Relaxed structures: RbBSe3

Films of RbBSe3 with (001) faces were cut to different thicknesses. Each has the bulk's composition, and bare surfaces. The in-plane lattice was held at the bulk's, and all atoms relaxed.

The (001) surface of RbBSe3 (P21/c), 5.9 Å film, relaxed in r2SCAN (VASP):
20
Lattice="7.3576 0 0 0 12.5036 0 0 0 17.4123" pbc="T T F"
Se 4.207 8.842 5.085
Se 6.977 7.693 6.613
Se 1.404 1.814 6.74
B 5.227 8.672 6.815
Se 3.493 7.486 6.904
Rb 5.462 4.343 6.994
Rb 1.788 10.754 7.071
Se 5.367 10.31 8.029
B 2.202 2.77 8.159
Se 1.458 4.574 8.494
Se 0.188 7.93 8.918
B 6.802 9.733 9.254
Se 3.637 2.193 9.383
Rb 7.215 1.75 10.342
Rb 3.541 8.161 10.418
Se 5.51 5.018 10.508
B 3.776 3.831 10.597
Se 0.242 10.69 10.672
Se 2.026 4.81 10.799
Se 4.797 3.662 12.327

The (001) surface of RbBSe3 (P21/c), 5.9 Å film, relaxed in PBEsol (GPAW):
20
Lattice="7.2167 0 0 0 12.2683 0 0 0 17.4123" pbc="T T F"
Se 4.009 8.682 5.087
Se 6.772 7.527 6.58
Se 1.351 1.823 6.786
B 5.012 8.472 6.82
Se 3.298 7.258 6.871
Rb 5.443 4.263 7.049
Rb 1.648 10.519 7.059
Se 5.154 10.095 8.048
B 2.228 2.77 8.168
Se 1.535 4.597 8.506
Se 0.079 7.671 8.907
B 6.603 9.499 9.245
Se 3.677 2.173 9.364
Rb 7.183 1.749 10.353
Rb 3.387 8.005 10.363
Se 5.533 5.01 10.541
B 3.818 3.796 10.592
Se 0.263 10.445 10.626
Se 2.058 4.742 10.832
Se 4.822 3.586 12.325

The (001) surface of RbBSe3 (P21/c), 8.9 Å film, relaxed in r2SCAN (VASP):
30
Lattice="7.3576 0 0 0 12.5036 0 0 0 20.3844" pbc="T T F"
Se 5.138 9.986 5.089
Se 2.416 2.899 5.59
Rb 5.302 5.12 5.966
Se 3.629 8.486 6.147
Rb 2.747 12.111 6.877
Se 7.036 8.021 7.05
B 5.436 9.252 6.951
B 2.493 3.261 7.444
Se 0.838 3.885 8.318
Se 4.11 3.069 8.559
Se 5.249 10.476 8.562
Se 6.739 7.567 9.362
Rb 2.979 7.87 9.645
B 6.469 9.527 9.914
Se 0.746 10.763 9.926
B 3.357 3.275 10.471
Se 1.722 4.511 10.458
Rb 6.847 1.618 10.739
Se 3.087 1.315 11.023
Se 4.577 4.224 11.823
Se 5.716 9.321 11.826
Se 1.63 10.137 12.066
B 7.333 9.513 12.94
Se 2.79 1.769 13.335
B 4.39 3 13.434
Rb 7.079 5.86 13.507
Se 6.197 2.234 14.237
Rb 4.523 11.372 14.418
Se 0.052 9.151 14.794
Se 4.688 3.734 15.296

The (001) surface of RbBSe3 (P21/c), 8.9 Å film, relaxed in PBEsol (GPAW):
30
Lattice="7.2167 0 0 0 12.2683 0 0 0 20.3844" pbc="T T F"
Se 5.029 9.8 5.088
Se 2.288 2.829 5.618
Rb 5.1 5.022 5.997
Se 3.493 8.343 6.17
Rb 2.671 11.875 6.869
Se 6.897 7.82 7.037
B 5.32 9.072 6.954
B 2.391 3.188 7.476
Se 0.766 3.873 8.346
Se 5.166 10.317 8.546
Se 4.016 2.939 8.567
Se 6.599 7.386 9.36
Rb 2.906 7.767 9.643
B 6.345 9.337 9.906
Se 0.716 10.613 9.903
B 3.293 3.203 10.478
Se 1.705 4.479 10.481
Rb 6.732 1.633 10.742
Se 3.039 1.251 11.024
Se 4.471 4.183 11.838
Se 5.622 9.073 11.818
Se 1.655 10.008 12.039
B 0.03 9.322 12.908
Se 2.74 1.686 13.347
B 4.318 2.938 13.431
Rb 6.967 5.741 13.515
Se 6.145 2.209 14.215
Rb 4.538 11.156 14.388
Se 0.133 8.964 14.766
Se 4.609 3.665 15.297

The (001) surface of RbBSe3 (P21/c), 11.9 Å film, relaxed in r2SCAN (VASP):
40
Lattice="7.3576 0 0 0 12.5036 0 0 0 23.3566" pbc="T T F"
Se 4.953 9.856 5.737
Se 0.631 1.897 6.382
Se 3.776 8.012 6.688
Rb 5.731 4.863 7.026
B 1.957 2.848 7.295
Rb 2.164 11.233 7.279
Se 7.166 8.15 7.503
B 5.374 9.079 7.561
Se 1.792 4.815 7.811
Se 3.684 2.093 8.018
Se 5.015 10.064 9.302
Rb 6.689 0.933 9.707
Se 6.919 7.303 9.718
B 3.329 2.748 9.938
Se 1.617 3.949 10.023
Rb 3.235 7.196 10.342
B 6.437 9.14 10.502
Se 0.896 10.178 10.51
Se 2.839 1.032 10.917
Se 4.895 3.663 10.929
Se 5.754 8.84 12.427
Se 0.452 11.472 12.44
Se 2.395 2.326 12.847
B 4.212 3.364 12.854
Rb 0.056 5.307 13.014
Se 1.674 8.554 13.333
B 7.319 9.756 13.418
Se 3.729 5.201 13.639
Rb 3.96 11.571 13.65
Se 5.633 2.439 14.054
Se 6.965 10.411 15.339
Se 1.499 7.688 15.546
B 5.275 3.425 15.796
Se 3.483 4.353 15.853
Rb 1.127 1.271 16.078
B 1.334 9.656 16.061
Rb 4.918 7.641 16.33
Se 6.872 4.492 16.669
Se 2.66 10.607 16.974
Se 5.695 2.647 17.62

The (001) surface of RbBSe3 (P21/c), 11.9 Å film, relaxed in PBEsol (GPAW):
40
Lattice="7.2167 0 0 0 12.2683 0 0 0 23.3566" pbc="T T F"
Se 4.678 9.523 5.755
Se 0.584 1.873 6.456
Se 3.6 7.675 6.835
Rb 5.645 4.75 6.949
Rb 2.064 11.001 7.344
B 1.911 2.832 7.376
Se 7.017 7.987 7.466
B 5.198 8.832 7.586
Se 1.74 4.784 7.905
Se 3.652 2.067 8.038
Se 4.906 9.882 9.3
Rb 6.583 0.947 9.721
Se 6.854 7.144 9.697
B 3.312 2.693 9.962
Se 1.58 3.836 10.113
Rb 3.227 7.004 10.364
B 6.309 8.949 10.498
Se 0.91 9.953 10.58
Se 2.843 0.95 10.904
Se 4.847 3.641 10.954
Se 5.597 8.627 12.402
Se 0.385 11.318 12.453
Se 2.318 2.315 12.777
B 4.136 3.319 12.858
Rb 0.001 5.264 12.993
Se 1.648 8.432 13.243
B 7.133 9.576 13.395
Rb 3.862 11.322 13.635
Se 3.59 5.124 13.66
Se 5.539 2.386 14.057
Se 6.793 10.202 15.318
Se 1.488 7.485 15.452
B 5.247 3.436 15.77
Se 3.427 4.281 15.89
Rb 1.164 1.267 16.013
B 1.317 9.437 15.981
Rb 4.799 7.518 16.408
Se 6.845 4.593 16.522
Se 2.644 10.396 16.9
Se 5.766 2.746 17.602
